Relaxed structures from a DFT study of interstitial Zn in Si2ON2 (Cmc21)

They can include metastable forms and reference structures, such as a clean host or a free molecule. Learned potentials proposed many of the starting structures, and made any amorphous part.

A periodic cell (N32O16Si32Zn, charge -4), relaxed in HSE06:
81
Lattice="8.8846 -5.5009 0 -8.8846 -5.5009 0 0 -5.5009 -9.712" pbc="T T T"
Si 2.928 -13 -9.69
Si -1.488 -10.095 -9.703
O 4.487 -12.521 -9.597
O 0.072 -15.333 -9.535
Si -3.094 -12.799 -9.528
O 0.112 -9.802 -9.506
N -2.463 -14.386 -8.966
N -6.951 -11.725 -8.964
N 1.993 -11.722 -8.976
N -1.872 -11.587 -8.964
N 6.961 -11.609 -8.961
N -6.202 -9.024 -8.989
N 2.637 -8.942 -8.994
N -2.379 -8.828 -8.989
Zn -4.437 -11.591 -7.754
Si -3.139 -8.938 -7.363
Si 1.666 -11.875 -7.284
Si -1.537 -11.69 -7.281
Si 2.939 -9.056 -7.299
Si 6.029 -8.946 -7.309
Si -1.584 -6.268 -7.272
Si 1.567 -6.272 -7.273
Si -5.428 -9.296 -7.216
O 0.042 -12.003 -7.051
O -0.012 -6.634 -7.074
O 4.494 -9.376 -6.932
N 2.597 -13.109 -6.649
N 2.022 -10.318 -6.579
N -2.335 -13.014 -6.471
N -6.979 -10.297 -6.529
N -2.053 -10.198 -6.548
N 6.951 -10.238 -6.537
N 2.453 -7.582 -6.529
N -2.504 -7.475 -6.501
O -4.753 -9.099 -5.62
Si -5.734 -7.751 -5.042
Si 1.618 -10.268 -4.901
Si -1.596 -10.074 -4.898
Si 2.853 -7.457 -4.864
Si 6.049 -7.374 -4.855
Si 1.567 -4.685 -4.883
Si -1.575 -4.644 -4.858
Si -2.878 -7.363 -4.834
O 0.02 -9.892 -4.727
O 4.445 -7.159 -4.67
O -0.012 -4.402 -4.591
O -4.403 -6.946 -4.446
N 1.995 -11.757 -4.184
N -2.028 -11.568 -4.107
N 2.487 -8.968 -4.111
N 6.442 -8.868 -4.088
N 1.968 -6.211 -4.096
N -1.948 -6.12 -4.06
N -6.581 -8.916 -4.029
N -2.379 -8.817 -4.036
Si -7.32 -6.363 -2.551
Si 7.277 -6.225 -2.459
Si 2.888 -9.126 -2.443
Si -2.852 -8.946 -2.384
Si 1.616 -6.36 -2.423
Si -1.563 -6.302 -2.38
Si 2.81 -3.569 -2.447
Si -2.819 -3.53 -2.424
O -0.041 -12.015 -2.295
O -4.455 -9.257 -2.257
O 4.488 -9.353 -2.231
O 0.032 -6.595 -2.193
N 2.011 -10.393 -1.699
N -1.99 -10.26 -1.655
N -6.669 -7.676 -1.668
N 2.489 -7.632 -1.668
N 6.424 -7.506 -1.701
N 2.061 -4.895 -1.652
N -1.886 -4.75 -1.666
N -2.402 -7.527 -1.564
O -4.554 -6.903 -0.579
Si 2.852 -1.908 -0.105
Si -7.213 -4.679 -0.003
Si 1.674 -4.703 0
Si 7.358 -4.599 -0.006
Si -2.818 -1.859 -0.022

A periodic cell (N32O16Si32Zn, charge +2), relaxed in DD-RSH-CAM:
81
Lattice="8.8846 -5.5009 0 -8.8846 -5.5009 0 0 -5.5009 -9.712" pbc="T T T"
O 0.003 -15.104 -9.565
Zn 0.002 -12.868 -9.596
O -4.467 -12.606 -9.477
O 4.472 -12.606 -9.477
O 0.003 -9.913 -9.52
N -1.815 -11.777 -9.014
N 1.82 -11.777 -9.013
N -6.98 -11.666 -8.959
N 6.985 -11.667 -8.959
N -2.469 -8.938 -8.951
N 2.474 -8.937 -8.951
N -2.483 -14.425 -8.942
N 2.488 -14.425 -8.942
Si -1.583 -11.843 -7.254
Si 1.587 -11.842 -7.254
Si -5.992 -9.083 -7.266
Si -2.853 -9.066 -7.278
Si 2.857 -9.066 -7.278
Si 5.997 -9.084 -7.267
Si -1.563 -6.313 -7.271
Si 1.567 -6.313 -7.271
O 0.002 -12.187 -7.145
O -4.422 -9.352 -7.079
O 4.426 -9.352 -7.079
O 0.002 -6.57 -7.041
N -2.493 -13.078 -6.522
N 2.497 -13.077 -6.522
N -6.898 -10.326 -6.512
N -1.959 -10.341 -6.54
N 1.964 -10.341 -6.54
N 6.902 -10.325 -6.512
N -2.45 -7.577 -6.523
N 2.455 -7.577 -6.523
Si -1.572 -10.196 -4.86
Si 1.577 -10.196 -4.86
Si -2.842 -7.436 -4.856
Si 2.847 -7.436 -4.856
Si -1.567 -4.673 -4.85
Si 1.572 -4.673 -4.85
Si -5.985 -7.433 -4.848
Si 5.99 -7.433 -4.848
O 0.003 -9.944 -4.666
O -4.413 -7.158 -4.64
O 4.418 -7.159 -4.64
O 0.003 -4.391 -4.641
N -1.989 -11.683 -4.097
N 1.994 -11.683 -4.096
N -6.401 -8.929 -4.094
N -2.45 -8.934 -4.097
N 2.455 -8.934 -4.097
N 6.407 -8.93 -4.094
N -1.923 -6.19 -4.08
N 1.928 -6.19 -4.08
Si -2.866 -9.093 -2.446
Si 2.87 -9.093 -2.446
Si -7.31 -6.333 -2.44
Si -1.589 -6.323 -2.417
Si 1.594 -6.323 -2.418
Si 7.314 -6.333 -2.44
Si -2.875 -3.566 -2.436
Si 2.88 -3.565 -2.436
O 0.002 -12.085 -2.224
O -4.435 -9.333 -2.208
O 4.44 -9.334 -2.209
O 0.002 -6.643 -1.992
N -1.972 -10.337 -1.668
N 1.976 -10.337 -1.669
N -6.426 -7.584 -1.659
N -2.451 -7.601 -1.651
N 2.456 -7.6 -1.651
N 6.43 -7.585 -1.659
N -1.985 -4.831 -1.665
N 1.99 -4.831 -1.666
Si -2.93 -7.457 -0.015
Si 2.934 -7.457 -0.016
Si -7.292 -4.662 -0.018
Si -1.57 -4.654 -0.022
Si 1.575 -4.654 -0.022
Si 7.298 -4.662 -0.017
Si -2.831 -1.918 -0.001
Si 2.836 -1.917 -0.001

A periodic cell (N32O16Si32Zn, charge +1, net moment 1 μB), relaxed in DD-RSH-CAM:
81
Lattice="8.8846 -5.5009 0 -8.8846 -5.5009 0 0 -5.5009 -9.712" pbc="T T T"
Si -2.903 -12.949 -9.706
Si 2.894 -12.948 -9.705
Si -7.296 -10.221 -9.698
Si -1.591 -10.172 -9.707
Si 1.582 -10.173 -9.708
Si 7.287 -10.22 -9.697
Si -2.861 -7.444 -9.699
Si 2.851 -7.444 -9.699
Zn -0.005 -13.012 -9.637
O -0.004 -15.483 -9.469
O -4.458 -12.672 -9.489
O 4.449 -12.672 -9.489
O -0.004 -9.958 -9.513
N -2.452 -14.429 -8.934
N 2.442 -14.429 -8.936
N -6.896 -11.69 -8.921
N -1.95 -11.706 -8.946
N 1.941 -11.706 -8.945
N 6.886 -11.689 -8.922
N -2.468 -8.937 -8.929
N 2.459 -8.937 -8.929
Si -6.027 -9.078 -7.266
Si -2.876 -9.07 -7.265
Si 2.866 -9.07 -7.266
Si 6.018 -9.078 -7.265
Si -1.58 -6.33 -7.264
Si 1.571 -6.33 -7.263
Si -1.597 -11.814 -7.246
Si 1.588 -11.815 -7.246
O -0.005 -12.083 -7.103
O -4.452 -9.334 -7.077
O 4.442 -9.334 -7.077
O -0.005 -6.594 -7.073
N -2.463 -13.084 -6.503
N 2.454 -13.084 -6.502
N -6.917 -10.331 -6.507
N -1.994 -10.33 -6.499
N 1.985 -10.33 -6.5
N 6.908 -10.331 -6.507
N -2.468 -7.585 -6.501
N 2.459 -7.585 -6.5
Si -1.582 -10.182 -4.836
Si 1.573 -10.182 -4.837
Si -6.023 -7.435 -4.837
Si -2.874 -7.436 -4.843
Si 2.865 -7.436 -4.843
Si 6.014 -7.436 -4.838
Si -1.58 -4.681 -4.845
Si 1.571 -4.682 -4.845
O -0.004 -9.926 -4.649
O -4.448 -7.177 -4.637
O 4.439 -7.177 -4.638
O -0.004 -4.429 -4.631
N -1.985 -11.677 -4.078
N 1.975 -11.677 -4.077
N -6.427 -8.929 -4.077
N -2.462 -8.924 -4.071
N 2.452 -8.924 -4.072
N 6.418 -8.929 -4.077
N -1.991 -6.175 -4.081
N 1.981 -6.175 -4.08
Si -2.867 -9.08 -2.417
Si 2.858 -9.08 -2.417
Si -7.315 -6.329 -2.418
Si -1.599 -6.31 -2.431
Si 1.589 -6.31 -2.43
Si 7.305 -6.329 -2.418
Si -2.877 -3.568 -2.419
Si 2.867 -3.567 -2.42
O -0.005 -12.086 -2.21
O -4.443 -9.323 -2.204
O 4.433 -9.323 -2.204
O -0.005 -6.568 -2.194
N -1.984 -10.336 -1.646
N 1.974 -10.336 -1.646
N -6.432 -7.585 -1.645
N -2.452 -7.583 -1.643
N 2.443 -7.583 -1.642
N 6.422 -7.585 -1.646
N -2 -4.833 -1.648
N 1.991 -4.833 -1.649

A periodic cell (N32O16Si32Zn), relaxed in DD-RSH-CAM:
81
Lattice="8.8846 -5.5009 0 -8.8846 -5.5009 0 0 -5.5009 -9.712" pbc="T T T"
Si -2.872 -12.941 -9.702
Si 2.863 -12.941 -9.699
Si -7.299 -10.222 -9.683
Si -1.593 -10.189 -9.687
Si 1.584 -10.19 -9.688
Si 7.287 -10.22 -9.681
Si -2.873 -7.449 -9.694
Si 2.864 -7.448 -9.694
O -4.446 -12.734 -9.513
O 4.437 -12.734 -9.512
O -0.004 -9.988 -9.484
O -0.006 -15.724 -9.397
N -2.461 -14.435 -8.926
N 2.451 -14.437 -8.929
N -6.83 -11.678 -8.907
N 6.82 -11.678 -8.909
N -2.078 -11.643 -8.895
N 2.069 -11.643 -8.893
N -2.445 -8.922 -8.918
N 2.435 -8.922 -8.92
Si -1.597 -11.803 -7.256
Si 1.589 -11.805 -7.254
Si -6.029 -9.073 -7.266
Si -2.87 -9.067 -7.261
Si 2.86 -9.066 -7.263
Si 6.02 -9.073 -7.264
Si -1.587 -6.326 -7.271
Si 1.577 -6.327 -7.271
O -0.005 -12.028 -7.094
O -4.45 -9.317 -7.07
O 4.44 -9.316 -7.071
O -0.005 -6.597 -7.1
N -2.439 -13.087 -6.495
N 2.431 -13.088 -6.493
N -6.914 -10.33 -6.507
N -2 -10.325 -6.481
N 1.991 -10.325 -6.483
N 6.905 -10.33 -6.505
N -2.465 -7.581 -6.493
N 2.456 -7.581 -6.491
Si -1.583 -10.17 -4.828
Si 1.574 -10.171 -4.83
Si -6.044 -7.433 -4.836
Si -2.889 -7.433 -4.843
Si 2.881 -7.432 -4.841
Si 6.036 -7.434 -4.838
Si -1.586 -4.684 -4.846
Si 1.577 -4.684 -4.847
O -0.004 -9.911 -4.637
O -4.467 -7.193 -4.648
O 4.459 -7.192 -4.649
O -0.004 -4.462 -4.645
N -1.982 -11.667 -4.069
N 1.972 -11.667 -4.067
N -6.453 -8.917 -4.068
N -2.468 -8.916 -4.063
N 2.458 -8.917 -4.065
N 6.442 -8.917 -4.066
N -2.051 -6.152 -4.083
N 2.042 -6.151 -4.082
Si -2.874 -9.065 -2.407
Si 2.865 -9.064 -2.409
O -0.004 -6.523 -2.418
Si -7.315 -6.317 -2.408
Si -1.6 -6.302 -2.445
Si 1.592 -6.303 -2.444
Si 7.305 -6.317 -2.41
Si -2.863 -3.567 -2.411
Si 2.854 -3.566 -2.413
O -0.005 -12.081 -2.208
O -4.452 -9.329 -2.213
O 4.443 -9.329 -2.212
N -2.488 -7.555 -1.664
N 2.48 -7.556 -1.661
N -1.981 -10.324 -1.638
N 1.972 -10.323 -1.639
N -6.436 -7.579 -1.642
N 6.426 -7.578 -1.643
N -1.986 -4.828 -1.638
N 1.978 -4.827 -1.64
Zn -0.004 -7.697 -0.101

A periodic cell (N32O16Si32Zn, charge -1, net moment 1 μB), relaxed in DD-RSH-CAM:
81
Lattice="8.8846 -5.5009 0 -8.8846 -5.5009 0 0 -5.5009 -9.712" pbc="T T T"
Si -2.869 -12.92 -9.708
Si 2.861 -12.921 -9.71
Si -1.597 -10.202 -9.703
Si 1.589 -10.202 -9.703
O -0.004 -15.595 -9.485
O -4.452 -12.715 -9.535
O 4.443 -12.714 -9.535
O -0.004 -9.975 -9.519
Zn -0.004 -13.042 -9.094
N -2.454 -14.432 -8.953
N 2.446 -14.432 -8.953
N -6.864 -11.684 -8.939
N 6.856 -11.683 -8.939
N -2.052 -11.647 -8.913
N 2.044 -11.647 -8.915
N -2.448 -8.924 -8.944
N 2.44 -8.924 -8.944
Si -6.031 -9.059 -7.282
Si -2.856 -9.104 -7.283
Si 2.847 -9.105 -7.282
Si 6.021 -9.059 -7.283
Si -1.59 -6.332 -7.287
Si 1.581 -6.332 -7.288
Si -1.338 -11.885 -7.202
Si 1.327 -11.886 -7.203
O -4.449 -9.319 -7.098
O 4.439 -9.318 -7.097
O -0.005 -6.584 -7.119
N -2.416 -13.096 -6.518
N 2.406 -13.095 -6.519
N -6.898 -10.341 -6.525
N -1.949 -10.336 -6.535
N 1.939 -10.339 -6.535
N 6.888 -10.34 -6.525
N -2.459 -7.595 -6.522
N 2.448 -7.595 -6.522
O -0.005 -11.892 -6.173
Si -1.544 -10.185 -4.874
Si 1.535 -10.185 -4.874
Si 2.877 -7.451 -4.869
Si -6.053 -7.433 -4.874
Si -2.887 -7.449 -4.868
Si 6.044 -7.432 -4.873
Si -1.587 -4.692 -4.867
Si 1.579 -4.692 -4.866
O -4.467 -7.197 -4.69
O 4.458 -7.199 -4.69
O -0.004 -4.468 -4.671
O -0.005 -9.806 -4.541
N -2.003 -11.661 -4.083
N 1.993 -11.662 -4.084
N -6.452 -8.923 -4.087
N -2.475 -8.935 -4.101
N 2.466 -8.935 -4.101
N 6.444 -8.923 -4.087
N -2.028 -6.172 -4.099
N 2.019 -6.173 -4.1
Si -2.875 -9.066 -2.443
Si 2.865 -9.067 -2.442
Si -7.31 -6.314 -2.439
Si -1.593 -6.32 -2.447
Si 1.583 -6.32 -2.448
Si 7.3 -6.314 -2.438
Si -2.859 -3.571 -2.433
Si 2.85 -3.571 -2.433
O -0.005 -6.551 -2.328
O -0.005 -12.067 -2.238
O -4.455 -9.325 -2.238
O 4.445 -9.325 -2.238
N -1.999 -10.328 -1.662
N 1.99 -10.329 -1.662
N -6.445 -7.582 -1.665
N -2.479 -7.572 -1.672
N 2.469 -7.572 -1.673
N 6.435 -7.583 -1.664
N -1.99 -4.834 -1.663
N 1.98 -4.835 -1.663
Si -7.294 -4.711 -0.004
Si 7.286 -4.711 -0.004
Si 2.859 -1.951 -0.006
Si -2.867 -1.95 -0.005

A periodic cell (N32O16Si32Zn, charge -2), relaxed in DD-RSH-CAM:
81
Lattice="8.8846 -5.5009 0 -8.8846 -5.5009 0 0 -5.5009 -9.712" pbc="T T T"
Si 2.906 -12.963 -9.696
Si -7.214 -10.155 -9.696
O -4.425 -12.725 -9.621
O 4.477 -12.572 -9.607
O 0.066 -15.393 -9.543
O 0.02 -9.909 -9.537
N -2.404 -14.394 -8.969
N 1.99 -11.69 -8.964
N -1.966 -11.645 -8.985
N 6.936 -11.64 -8.979
N -2.45 -8.877 -9
N -6.898 -11.688 -8.947
N -6.277 -8.955 -8.933
N 2.47 -8.928 -8.95
Zn -4.449 -11.392 -7.457
Si -3.168 -8.989 -7.354
Si 1.607 -11.818 -7.293
Si -1.574 -11.724 -7.304
Si 2.864 -9.052 -7.288
Si 6.058 -9.031 -7.31
Si -1.591 -6.307 -7.302
Si 1.575 -6.255 -7.271
Si -5.589 -9.032 -7.152
O 0 -11.968 -7.103
O 4.467 -9.233 -7.125
O -0.007 -6.537 -7.09
N 2.512 -13.026 -6.584
N -2.063 -10.237 -6.564
N -2.394 -13.05 -6.532
N -6.845 -10.289 -6.531
N 2.019 -10.315 -6.538
N 6.904 -10.298 -6.544
N 2.414 -7.577 -6.51
N -2.525 -7.515 -6.546
O -4.764 -8.931 -5.65
Si -5.777 -7.631 -4.96
Si 1.614 -10.252 -4.868
Si -1.582 -10.121 -4.92
Si -2.893 -7.399 -4.873
Si 2.852 -7.448 -4.853
Si 6.047 -7.411 -4.875
Si -1.542 -4.672 -4.889
Si 1.621 -4.657 -4.876
O 0.016 -9.952 -4.732
O 4.452 -7.223 -4.698
O 0.027 -4.435 -4.715
O -4.376 -6.921 -4.431
N 2.043 -11.727 -4.139
N -2.002 -11.619 -4.125
N -2.387 -8.862 -4.089
N 2.452 -8.939 -4.093
N 6.479 -8.897 -4.115
N -1.912 -6.159 -4.127
N 2.018 -6.168 -4.084
N -6.571 -8.881 -3.997
Si -2.846 -9.031 -2.461
Si -7.262 -6.324 -2.502
Si -1.534 -6.289 -2.47
Si 7.337 -6.269 -2.475
Si -2.826 -3.536 -2.458
Si 2.887 -9.079 -2.437
Si 1.621 -6.319 -2.424
Si 2.853 -3.554 -2.428
O 0.023 -12.026 -2.286
O -4.428 -9.282 -2.264
O 4.481 -9.289 -2.271
O 0.037 -6.552 -2.228
N 2.045 -10.352 -1.666
N -1.959 -10.29 -1.681
N 2.472 -7.595 -1.659
N -2.41 -7.548 -1.691
N 6.467 -7.537 -1.71
N -1.951 -4.8 -1.694
N -6.452 -7.583 -1.65
N 2.036 -4.844 -1.641
Si -2.822 -7.418 -0.045
Si 1.597 -4.7 0
Si 7.373 -4.655 -0.025
Si -1.567 -4.63 -0.022
Si -2.838 -1.895 -0.046
Si 2.85 -1.941 -0.019

A periodic cell (N32O16Si32Zn, charge -3, net moment 1 μB), relaxed in DD-RSH-CAM:
81
Lattice="8.8846 -5.5009 0 -8.8846 -5.5009 0 0 -5.5009 -9.712" pbc="T T T"
Si -2.787 -12.914 -9.671
Si 2.842 -12.892 -9.693
Si -7.3 -10.193 -9.696
Si 7.344 -10.233 -9.682
Si -2.865 -7.486 -9.674
Si 2.914 -7.465 -9.693
Si -1.122 -10.179 -9.609
Si 1.148 -10.115 -9.637
O -4.388 -12.701 -9.487
O 4.436 -12.724 -9.471
O 0.025 -15.412 -9.384
N 2.474 -14.423 -8.952
N 1.929 -11.672 -8.955
N 2.438 -8.93 -8.956
N -2.413 -14.435 -8.921
N -1.882 -11.698 -8.907
N -6.795 -11.648 -8.917
N 6.781 -11.647 -8.859
N -2.352 -8.947 -8.931
O 0.034 -10.041 -8.289
Si -1.489 -11.815 -7.253
Si 1.553 -11.779 -7.302
Si -2.771 -9.101 -7.288
Si 2.859 -9.066 -7.319
Si -5.962 -9.038 -7.299
Si 6.041 -9.048 -7.264
Si -1.579 -6.304 -7.252
Si 1.622 -6.29 -7.275
O -4.38 -9.299 -7.114
O 4.453 -9.279 -7.095
O 0.026 -6.491 -7.121
O 0.044 -12.225 -6.889
N -2.425 -13.077 -6.476
N 2.525 -13.048 -6.538
N -6.838 -10.302 -6.503
N 2.072 -10.336 -6.493
N 6.889 -10.326 -6.469
N -2.356 -7.614 -6.479
N 2.454 -7.572 -6.504
N -2.003 -10.375 -6.437
Si 1.643 -10.184 -4.862
Si -5.928 -7.423 -4.886
Si -1.545 -10.242 -4.797
Si -2.762 -7.461 -4.83
Si 2.871 -7.417 -4.848
Si 6.047 -7.423 -4.807
Si -1.564 -4.671 -4.816
Si 1.617 -4.65 -4.843
O 0.053 -10.006 -4.661
O -4.345 -7.251 -4.684
O 4.45 -7.2 -4.662
O 0.028 -4.413 -4.675
N 2.226 -11.604 -4.095
N -6.393 -8.887 -4.083
N 2.439 -8.885 -4.068
N -1.952 -6.168 -4.061
N 2.028 -6.139 -4.081
N -2.034 -11.666 -3.993
N -2.353 -8.924 -4.038
N 6.436 -8.929 -4.047
O 0.114 -12.162 -2.83
Si -7.231 -6.317 -2.494
Si -2.809 -9.064 -2.392
Si 2.857 -9.051 -2.411
Si -1.542 -6.281 -2.378
Si 1.599 -6.262 -2.4
Si -2.858 -3.611 -2.37
Si 2.886 -3.581 -2.398
O 0.033 -6.631 -2.317
Si 7.454 -6.364 -2.304
O 4.422 -9.382 -2.232
O -4.398 -9.319 -2.243
N 1.932 -10.316 -1.666
N 2.476 -7.557 -1.655
N 6.353 -7.582 -1.653
N -6.344 -7.54 -1.668
N -1.908 -10.312 -1.636
N -2.414 -7.57 -1.632
N -1.953 -4.828 -1.617
N 1.981 -4.795 -1.649
Zn -0.03 -2.217 -0.468

A periodic cell (N32O16Si32Zn, charge -4), relaxed in DD-RSH-CAM:
81
Lattice="8.8846 -5.5009 0 -8.8846 -5.5009 0 0 -5.5009 -9.712" pbc="T T T"
Si 2.927 -13.005 -9.692
Si -1.486 -10.103 -9.706
O 0.072 -15.388 -9.566
O 4.489 -12.577 -9.621
Si -3.075 -12.822 -9.507
O 0.11 -9.845 -9.54
N -2.429 -14.39 -8.959
N -6.935 -11.722 -8.96
N 2.017 -11.716 -8.969
N -1.87 -11.585 -8.96
N 6.937 -11.611 -8.954
N -6.225 -9.017 -8.984
N 2.592 -8.939 -8.979
N -2.358 -8.829 -8.983
Zn -4.414 -11.588 -7.732
Si -3.111 -8.934 -7.361
Si 1.669 -11.862 -7.28
Si -1.524 -11.69 -7.28
Si 2.925 -9.053 -7.293
Si 6.02 -8.919 -7.315
Si -1.593 -6.252 -7.269
Si 1.559 -6.271 -7.276
Si -5.436 -9.289 -7.209
O 0.053 -11.964 -7.073
O -0.02 -6.586 -7.101
O 4.484 -9.335 -6.966
N 2.583 -13.099 -6.644
N 2.031 -10.315 -6.563
N -2.299 -13.017 -6.452
N -6.97 -10.312 -6.524
N -2.054 -10.21 -6.539
N 6.92 -10.235 -6.527
N 2.443 -7.579 -6.527
N -2.479 -7.478 -6.491
O -4.78 -9.095 -5.634
Si -5.731 -7.773 -5.052
Si 1.613 -10.265 -4.891
Si -1.595 -10.079 -4.891
Si 2.86 -7.455 -4.865
Si 6.058 -7.378 -4.851
Si 1.565 -4.691 -4.885
Si -1.578 -4.646 -4.858
Si -2.872 -7.368 -4.83
O 0.016 -9.922 -4.737
O 4.453 -7.195 -4.702
O -0.013 -4.45 -4.618
O -4.4 -6.994 -4.472
N 2.003 -11.742 -4.169
N -2.039 -11.566 -4.094
N 2.475 -8.956 -4.107
N 6.462 -8.863 -4.078
N 1.987 -6.205 -4.089
N -1.971 -6.113 -4.054
N -6.593 -8.918 -4.027
N -2.372 -8.818 -4.032
Si -7.32 -6.346 -2.547
Si 7.281 -6.215 -2.453
Si 2.81 -3.562 -2.451
Si 2.889 -9.112 -2.443
Si -2.859 -8.939 -2.383
Si 1.613 -6.35 -2.423
Si -1.568 -6.293 -2.381
Si -2.818 -3.52 -2.423
O -0.036 -11.957 -2.3
O 4.487 -9.296 -2.252
O -4.461 -9.218 -2.289
O 0.029 -6.545 -2.217
N 2.039 -10.39 -1.691
N -6.676 -7.669 -1.669
N 2.467 -7.629 -1.662
N 6.451 -7.508 -1.693
N -1.91 -4.752 -1.659
N -2.011 -10.261 -1.647
N -2.401 -7.52 -1.567
N 2.076 -4.893 -1.648
O -4.561 -7.009 -0.51
Si 2.823 -1.926 -0.103
Si -7.212 -4.684 -0.004
Si 1.671 -4.712 -0.001
Si 7.359 -4.614 -0.006
Si -2.816 -1.87 -0.022

A periodic cell (N32O16Si32Zn, charge -1, atomic moments summing to 0.5 μB), relaxed in r2SCAN:
81
Lattice="8.8846 -5.5009 0 -8.8846 -5.5009 0 0 -5.5009 -9.712" pbc="T T T"
O -4.446 -12.627 -9.564
O -0.007 -15.357 -9.483
O 4.438 -12.609 -9.484
O -0.002 -9.856 -9.484
N -2.496 -14.431 -8.966
N 2.484 -14.432 -8.961
N -6.946 -11.687 -8.97
N -1.947 -11.686 -8.971
N 1.95 -11.678 -8.963
N 6.925 -11.677 -8.964
N -2.493 -8.932 -8.961
N 2.487 -8.93 -8.966
Si -1.588 -11.842 -7.285
Si 1.561 -11.81 -7.294
Si 2.848 -9.066 -7.284
Si 6.027 -9.066 -7.284
Si -6.044 -9.046 -7.291
Si -2.851 -9.046 -7.291
Si -1.571 -6.309 -7.294
Si 1.579 -6.341 -7.285
O -0.008 -12.117 -7.067
O 4.437 -9.363 -7.065
O -0.002 -6.616 -7.067
O -4.447 -9.205 -7.012
Zn -4.446 -11.712 -6.591
N -2.433 -13.107 -6.499
N 2.445 -13.059 -6.527
N -6.937 -10.313 -6.54
N -1.957 -10.312 -6.54
N 1.947 -10.319 -6.536
N 6.928 -10.319 -6.536
N -2.454 -7.559 -6.528
N 2.424 -7.606 -6.499
Si -1.59 -10.188 -4.857
Si 1.579 -10.139 -4.861
Si -6.029 -7.407 -4.866
Si -2.864 -7.407 -4.866
Si 1.581 -4.687 -4.857
Si -1.588 -4.638 -4.862
Si 3.131 -7.367 -4.777
Si 5.745 -7.367 -4.776
O -4.446 -7.091 -4.657
O -0.011 -9.866 -4.626
O 0.003 -4.365 -4.627
N -2.015 -11.674 -4.114
N 1.945 -11.665 -4.112
N -6.396 -8.919 -4.115
N -2.497 -8.919 -4.115
N 2.525 -8.926 -4.122
N 6.35 -8.927 -4.122
N -1.954 -6.163 -4.112
N 2.005 -6.174 -4.114
O 4.438 -7.302 -3.673
Si 2.899 -9.073 -2.451
Si 1.598 -6.332 -2.458
Si 7.276 -6.332 -2.457
Si -2.91 -3.572 -2.451
Si -2.867 -9.071 -2.444
Si -7.331 -6.31 -2.448
Si -1.564 -6.31 -2.448
Si 2.857 -3.57 -2.444
O -0.024 -12.127 -2.233
O -4.447 -9.355 -2.198
O 0.013 -6.625 -2.233
O -4.448 -3.99 -2.088
N -1.969 -10.324 -1.68
N 1.935 -10.31 -1.689
N -6.432 -7.571 -1.689
N -2.463 -7.571 -1.689
N 2.459 -7.59 -1.663
N 6.415 -7.59 -1.663
N -1.945 -4.809 -1.69
N 1.96 -4.824 -1.68
Si -2.861 -7.425 -0.024
Si 2.86 -7.426 -0.014
Si -7.315 -4.675 -0.019
Si -1.578 -4.675 -0.019
Si 1.575 -4.672 -0.014
Si 7.302 -4.672 -0.014
Si -2.869 -1.925 -0.013
Si 2.852 -1.925 -0.024
